Relaxed structures: Li2CdSiSe4

A uniaxial stress strained Li2CdSiSe4 along [100]. Positive strain is tensile. The atoms and the rest of the lattice relaxed, so that the only stress is the imposed one.

Li2CdSiSe4 (I-4), relaxed in HSE06 (our DFT code):
{"group": "I-4", "cell": {"a": 5.921, "c": 11.108}, "sites": [["Cd", "2b", 0, 0, 0.5], ["Li", "2a", 0, 0, 0], ["Li", "2d", 0, 0.5, 0.75], ["Se", "8g", 0.216, 0.7349, 0.1352], ["Si", "2c", 0, 0.5, 0.25]]}

Li2CdSiSe4 (I-4), relaxed in vdW-DF-cx (SIESTA):
{"group": "I-4", "cell": {"a": 5.925, "c": 11.09}, "sites": [["Cd", "2b", 0, 0, 0.5], ["Li", "2a", 0, 0, 0], ["Li", "2d", 0, 0.5, 0.75], ["Se", "8g", 0.2187, 0.7384, 0.1344], ["Si", "2c", 0, 0.5, 0.25]]}

Li2CdSiSe4 (I-4), -0.8% uniaxial strain along [100], relaxed in HSE06 (our DFT code):
{"group": "C2", "cell": {"a": 8.345, "b": 11.153, "c": 5.874, "beta": 134.72}, "sites": [["Cd", "2a", 0, 0.4993, 0], ["Li", "2a", 0, 0.0006, 0], ["Li", "2b", 0, 0.2498, 0.5], ["Se", "4c", 0.2159, 0.8647, 0.4799], ["Se", "4c", 0.2348, 0.6354, 0.9512], ["Si", "2b", 0, 0.7501, 0.5]]}

Li2CdSiSe4 (I-4), -0.8% uniaxial strain along [100], relaxed in PBEsol (our DFT code):
{"group": "C2", "cell": {"a": 8.299, "b": 11.034, "c": 5.841, "beta": 134.72}, "sites": [["Cd", "2a", 0, 0.4992, 0], ["Li", "2a", 0, 0.0008, 0], ["Li", "2b", 0, 0.2498, 0.5], ["Se", "4c", 0.2177, 0.8655, 0.4792], ["Se", "4c", 0.237, 0.6346, 0.9554], ["Si", "2b", 0, 0.7501, 0.5]]}

Li2CdSiSe4 (I-4), -0.8% uniaxial strain along [100], relaxed in r2SCAN (our DFT code):
{"group": "C2", "cell": {"a": 8.35, "b": 11.127, "c": 5.878, "beta": 134.73}, "sites": [["Cd", "2a", 0, 0.4993, 0], ["Li", "2a", 0, 0.0006, 0], ["Li", "2b", 0, 0.2498, 0.5], ["Se", "4c", 0.216, 0.8649, 0.4797], ["Se", "4c", 0.235, 0.6351, 0.9515], ["Si", "2b", 0, 0.7501, 0.5]]}

Li2CdSiSe4 (I-4), -1.6% uniaxial strain along [100], relaxed in HSE06 (our DFT code):
{"group": "C2", "cell": {"a": 8.316, "b": 11.198, "c": 5.827, "beta": 134.43}, "sites": [["Cd", "2a", 0, 0.4987, 0], ["Li", "2a", 0, 0.0012, 0], ["Li", "2b", 0, 0.2496, 0.5], ["Se", "4c", 0.2159, 0.8646, 0.4786], ["Se", "4c", 0.2346, 0.6356, 0.9514], ["Si", "2b", 0, 0.7502, 0.5]]}

Li2CdSiSe4 (I-4), -1.6% uniaxial strain along [100], relaxed in PBEsol (our DFT code):
{"group": "C2", "cell": {"a": 8.27, "b": 11.083, "c": 5.794, "beta": 134.44}, "sites": [["Cd", "2a", 0, 0.4985, 0], ["Li", "2a", 0, 0.0015, 0], ["Li", "2b", 0, 0.2496, 0.5], ["Se", "4c", 0.2176, 0.8654, 0.4778], ["Se", "4c", 0.2368, 0.6347, 0.9556], ["Si", "2b", 0, 0.7502, 0.5]]}

Li2CdSiSe4 (I-4), -1.6% uniaxial strain along [100], relaxed in r2SCAN (our DFT code):
{"group": "C2", "cell": {"a": 8.321, "b": 11.175, "c": 5.831, "beta": 134.45}, "sites": [["Cd", "2a", 0, 0.4987, 0], ["Li", "2a", 0, 0.0012, 0], ["Li", "2b", 0, 0.2497, 0.5], ["Se", "4c", 0.216, 0.8649, 0.4785], ["Se", "4c", 0.2349, 0.6353, 0.9519], ["Si", "2b", 0, 0.7502, 0.5]]}

Li2CdSiSe4 (I-4), -2.4% uniaxial strain along [100], relaxed in HSE06 (our DFT code):
{"group": "C2", "cell": {"a": 8.287, "b": 11.242, "c": 5.779, "beta": 134.14}, "sites": [["Cd", "2a", 0, 0.498, 0], ["Li", "2a", 0, 0.0018, 0], ["Li", "2b", 0, 0.2494, 0.5], ["Se", "4c", 0.2159, 0.8646, 0.4774], ["Se", "4c", 0.2344, 0.6357, 0.9517], ["Si", "2b", 0, 0.7503, 0.5]]}

Li2CdSiSe4 (I-4), -2.4% uniaxial strain along [100], relaxed in PBEsol (our DFT code):
{"group": "C2", "cell": {"a": 8.242, "b": 11.129, "c": 5.747, "beta": 134.14}, "sites": [["Cd", "2a", 0, 0.4977, 0], ["Li", "2a", 0, 0.0021, 0], ["Li", "2b", 0, 0.2494, 0.5], ["Se", "4c", 0.2175, 0.8654, 0.4764], ["Se", "4c", 0.2365, 0.6348, 0.9558], ["Si", "2b", 0, 0.7503, 0.5]]}

Li2CdSiSe4 (I-4), -2.4% uniaxial strain along [100], relaxed in r2SCAN (our DFT code):
{"group": "C2", "cell": {"a": 8.292, "b": 11.221, "c": 5.783, "beta": 134.15}, "sites": [["Cd", "2a", 0, 0.498, 0], ["Li", "2a", 0, 0.0018, 0], ["Li", "2b", 0, 0.2494, 0.5], ["Se", "4c", 0.216, 0.8648, 0.4773], ["Se", "4c", 0.2347, 0.6354, 0.9521], ["Si", "2b", 0, 0.7502, 0.5]]}

Li2CdSiSe4 (I-4), -2.4% uniaxial strain along [100], relaxed in vdW-DF-cx (SIESTA):
{"group": "C2", "cell": {"a": 8.292, "b": 11.237, "c": 5.784, "beta": 134.15}, "sites": [["Cd", "2a", 0, 0.4977, 0], ["Li", "2a", 0, 0.0022, 0], ["Li", "2b", 0, 0.2495, 0.5], ["Se", "4c", 0.2184, 0.8653, 0.476], ["Se", "4c", 0.2376, 0.6349, 0.9579], ["Si", "2b", 0, 0.7502, 0.5]]}

Li2CdSiSe4 (I-4), -2.4% uniaxial strain along [100], other dimensions held, relaxed in HSE06 (our DFT code):
{"group": "C2", "cell": {"a": 8.274, "b": 11.108, "c": 5.779, "beta": 134.3}, "sites": [["Cd", "2a", 0, 0.4983, 0], ["Li", "2a", 0, 0.0017, 0], ["Li", "2b", 0, 0.2496, 0.5], ["Se", "4c", 0.2158, 0.8647, 0.476], ["Se", "4c", 0.2363, 0.6354, 0.9535], ["Si", "2b", 0, 0.7502, 0.5]]}

Li2CdSiSe4 (I-4), -2.4% uniaxial strain along [100], other dimensions held, relaxed in PBEsol (our DFT code):
{"group": "C2", "cell": {"a": 8.227, "b": 10.987, "c": 5.747, "beta": 134.3}, "sites": [["Cd", "2a", 0, 0.498, 0], ["Li", "2a", 0, 0.0021, 0], ["Li", "2b", 0, 0.2496, 0.5], ["Se", "4c", 0.2174, 0.8655, 0.475], ["Se", "4c", 0.2385, 0.6345, 0.9577], ["Si", "2b", 0, 0.7502, 0.5]]}

Li2CdSiSe4 (I-4), -2.4% uniaxial strain along [100], other dimensions held, relaxed in r2SCAN (our DFT code):
{"group": "C2", "cell": {"a": 8.28, "b": 11.078, "c": 5.783, "beta": 134.3}, "sites": [["Cd", "2a", 0, 0.4982, 0], ["Li", "2a", 0, 0.0018, 0], ["Li", "2b", 0, 0.2496, 0.5], ["Se", "4c", 0.2158, 0.865, 0.4758], ["Se", "4c", 0.2365, 0.6351, 0.9539], ["Si", "2b", 0, 0.7502, 0.5]]}
